Relaxed structures: Ag3O2

In Ag3O2, a fraction x of the Ag atoms was replaced by Au. Every composition used one cell of 10 atoms with 6 of these sites, and the atoms and the lattice relaxed.

Ag3O2 (R-3m), relaxed in r2SCAN (VASP):
{"group": "R-3m", "cell": {"a": 6.508, "c": 6.764}, "sites": [["Ag", "9d", 0, 0.5, 0.5], ["O", "6c", 0, 0, 0.2783]]}

Ag3O2 (R-3m), relaxed in AM05 (SIESTA):
{"group": "R-3m", "cell": {"a": 6.227, "c": 6.929}, "sites": [["Ag", "9d", 0, 0.5, 0.5], ["O", "6c", 0, 0, 0.3075]]}

Ag5AuO4 (C2/m), relaxed in PBEsol (VASP):
{"group": "C2/m", "cell": {"a": 9.421, "b": 6.395, "c": 5.976, "beta": 117.46}, "sites": [["Ag", "2a", 0, 0, 0], ["Ag", "4e", 0.25, 0.25, 0], ["Ag", "4f", 0.25, 0.25, 0.5], ["Au", "2d", 0, 0.5, 0.5], ["O", "4i", 0.1, 0.5, 0.8737], ["O", "4i", 0.1029, 0, 0.3787]]}

Ag3Au3O4 (R-3m), relaxed in PBEsol (VASP):
{"group": "R-3m", "cell": {"a": 6.502, "c": 13.112}, "sites": [["Ag", "9d", 0, 0.5, 0.5], ["Au", "9e", 0, 0.5, 0], ["O", "6c", 0, 0, 0.1102], ["O", "6c", 0, 0, 0.3884]]}

Ag3Au3O4 (R-3m), relaxed in AM05 (SIESTA):
{"group": "R-3m", "cell": {"a": 6.389, "c": 13.406}, "sites": [["Ag", "9d", 0, 0.5, 0.5], ["Au", "9e", 0, 0.5, 0], ["O", "6c", 0, 0, 0.1008], ["O", "6c", 0, 0, 0.3976]]}

AgAu5O4 (C2/m), relaxed in PBEsol (VASP):
{"group": "C2/m", "cell": {"a": 9.651, "b": 6.573, "c": 5.566, "beta": 115.02}, "sites": [["Ag", "2a", 0, 0, 0], ["Au", "2d", 0, 0.5, 0.5], ["Au", "4e", 0.25, 0.25, 0], ["Au", "4f", 0.25, 0.25, 0.5], ["O", "4i", 0.1167, 0.5, 0.8983], ["O", "4i", 0.1199, 0, 0.4094]]}

AgAu5O4 (C2/m), relaxed in AM05 (SIESTA):
{"group": "C2/m", "cell": {"a": 9.846, "b": 6.398, "c": 5.622, "beta": 116.7}, "sites": [["Ag", "2a", 0, 0, 0], ["Au", "2d", 0, 0.5, 0.5], ["Au", "4e", 0.25, 0.25, 0], ["Au", "4f", 0.25, 0.25, 0.5], ["O", "4i", 0.1073, 0.5, 0.9061], ["O", "4i", 0.1111, 0, 0.4184]]}

Au3O2 (R-3m), relaxed in r2SCAN (VASP):
{"group": "R-3m", "cell": {"a": 6.58, "c": 6.602}, "sites": [["Au", "9d", 0, 0.5, 0.5], ["O", "6c", 0, 0, 0.2732]]}

Au3O2 (R-3m), relaxed in PBEsol (VASP):
{"group": "R-3m", "cell": {"a": 6.536, "c": 6.476}, "sites": [["Au", "9d", 0, 0.5, 0.5], ["O", "6c", 0, 0, 0.2768]]}

Au3O2 (R-3m), relaxed in AM05 (SIESTA):
{"group": "R-3m", "cell": {"a": 6.429, "c": 6.639}, "sites": [["Au", "9d", 0, 0.5, 0.5], ["O", "6c", 0, 0, 0.2934]]}
